Relaxed structures: Sr3AsClBr2

One point defect at a time was put into Sr3AsClBr2: Br-on-Cl antisite; Cl-on-Br antisite; Cl interstitial. The perfect cell has 28 atoms. Its lattice was held, and the atoms relaxed.

A neutral Br-on-Cl antisite in Sr3AsClBr2 (P4/mmm), 28-atom cell, relaxed in r2SCAN (VASP):
{"group": "I4/mmm", "cell": {"a": 12.335, "c": 12.547}, "sites": [["As", "8h", 0.2495, 0.2495, 0], ["Br", "2b", 0, 0, 0.5], ["Br", "16n", 0, 0.2516, 0.2498], ["Cl", "2a", 0, 0, 0], ["Cl", "4c", 0, 0.5, 0], ["Sr", "8f", 0.25, 0.25, 0.25], ["Sr", "8i", 0, 0.2487, 0], ["Sr", "8j", 0, 0.2554, 0.5]]}

A neutral Br-on-Cl antisite in Sr3AsClBr2 (P4/mmm), 28-atom cell, relaxed in PBEsol (VASP):
{"group": "I4/mmm", "cell": {"a": 12.2, "c": 12.403}, "sites": [["As", "8h", 0.2496, 0.2496, 0], ["Br", "2b", 0, 0, 0.5], ["Br", "16n", 0, 0.2518, 0.2498], ["Cl", "2a", 0, 0, 0], ["Cl", "4c", 0, 0.5, 0], ["Sr", "8f", 0.25, 0.25, 0.25], ["Sr", "8i", 0, 0.2487, 0], ["Sr", "8j", 0, 0.2555, 0.5]]}

A neutral Cl-on-Br antisite in Sr3AsClBr2 (P4/mmm), 28-atom cell, relaxed in r2SCAN (VASP):
{"group": "Immm", "cell": {"a": 12.335, "b": 12.335, "c": 12.547}, "sites": [["As", "8m", 0.2495, 0, 0.2495], ["Br", "2b", 0, 0.5, 0.5], ["Br", "2c", 0, 0, 0.5], ["Br", "2d", 0, 0.5, 0], ["Br", "8n", 0.2478, 0.2499, 0], ["Cl", "2a", 0, 0, 0], ["Cl", "8l", 0, 0.2498, 0.2487], ["Sr", "4e", 0.2447, 0, 0], ["Sr", "4f", 0.2492, 0, 0.5], ["Sr", "4i", 0, 0, 0.2451], ["Sr", "4j", 0, 0.5, 0.2509], ["Sr", "8k", 0.25, 0.25, 0.25]]}

A neutral Cl-on-Br antisite in Sr3AsClBr2 (P4/mmm), 28-atom cell, relaxed in PBEsol (VASP):
{"group": "Immm", "cell": {"a": 12.2, "b": 12.2, "c": 12.403}, "sites": [["As", "8m", 0.2496, 0, 0.2496], ["Br", "2b", 0, 0.5, 0.5], ["Br", "2c", 0, 0, 0.5], ["Br", "2d", 0, 0.5, 0], ["Br", "8n", 0.248, 0.2499, 0], ["Cl", "2a", 0, 0, 0], ["Cl", "8l", 0, 0.2498, 0.2485], ["Sr", "4e", 0.2447, 0, 0], ["Sr", "4f", 0.2492, 0, 0.5], ["Sr", "4i", 0, 0, 0.245], ["Sr", "4j", 0, 0.5, 0.2509], ["Sr", "8k", 0.25, 0.25, 0.25]]}

A neutral Cl interstitial in Sr3AsClBr2 (P4/mmm), 28-atom cell, relaxed in r2SCAN (VASP):
29
Lattice="6.1674 6.1674 6.2736 -6.1674 6.1674 -6.2736 -6.1674 -6.1674 6.2736" pbc="T T T"
As -6.134 6.091 -3.18
Sr -6.278 2.989 -3.03
Cl -8.234 2.067 -1.002
Sr -6.052 6.096 -0.044
Br -2.985 6.285 -0.041
Br -0.117 9.153 -0.041
Br -5.177 3.132 0.061
Sr -3.056 -0.036 2.997
Cl -9.172 3.005 2.996
As 0.105 6.062 3.008
Sr -9.218 -0.115 3.073
As -6.143 -0.024 3.057
Cl -2.978 3.016 3.142
Sr 0.055 3.014 3.065
Sr -6.053 3.051 3.073
As -6.091 6.134 3.094
Sr -2.989 6.278 3.244
Br -6.075 -3.172 6.176
Sr -6.104 -0.064 6.194
Br -2.996 -0.092 6.176
Br 0.078 3.045 6.157
Sr -6.096 6.052 6.23
Br 3.122 6.09 6.157
Sr -0.102 6.269 6.168
Br -3.132 5.177 6.335
Cl 2.971 3.196 8.699
Sr -3.014 -0.055 9.339
Sr 0.036 3.056 9.271
Cl -3.016 2.978 9.416

A neutral Cl interstitial in Sr3AsClBr2 (P4/mmm), 28-atom cell, relaxed in PBEsol (VASP):
29
Lattice="6.0998 6.0998 6.2014 -6.0998 6.0998 -6.2014 -6.0998 -6.0998 6.2014" pbc="T T T"
As -6.067 6.026 -3.143
Sr -6.208 2.956 -2.995
Cl -8.138 2.038 -0.998
Sr -5.988 6.029 -0.043
Br -2.955 6.22 -0.037
Br -0.12 9.054 -0.037
Br -5.113 3.096 0.058
Sr -9.118 -0.112 3.038
As -6.075 -0.025 3.024
Sr -3.022 -0.035 2.964
Cl -9.071 2.971 2.961
Sr -5.988 3.018 3.038
Sr 0.054 2.982 3.03
As 0.105 5.995 2.972
Cl -2.947 2.985 3.106
As -6.026 6.067 3.058
Sr -2.956 6.208 3.206
Br -6.006 -3.137 6.105
Sr -6.037 -0.063 6.123
Br -2.963 -0.094 6.105
Br 0.077 3.015 6.087
Br 3.085 6.023 6.087
Sr -0.101 6.201 6.097
Sr -6.029 5.988 6.158
Br -3.096 5.113 6.259
Cl 2.939 3.161 8.596
Sr -2.982 -0.054 9.231
Sr 0.035 3.022 9.166
Cl -2.985 2.947 9.308
